Relaxed structures: AgNbP2

In AgNbP2, every Ag atom was replaced by Li, Cu or Au. Each began in the structure of AgNbP2, and the atoms and the lattice relaxed within its symmetry.

AuNbP2 (R-3m), held on the lattice of AgNbP2, relaxed in PBEsol (VASP):
{"group": "R-3m", "cell": {"a": 3.12, "c": 23.365}, "sites": [["Au", "3b", 0, 0, 0.5], ["Nb", "3a", 0, 0, 0], ["P", "6c", 0, 0, 0.2568]]}
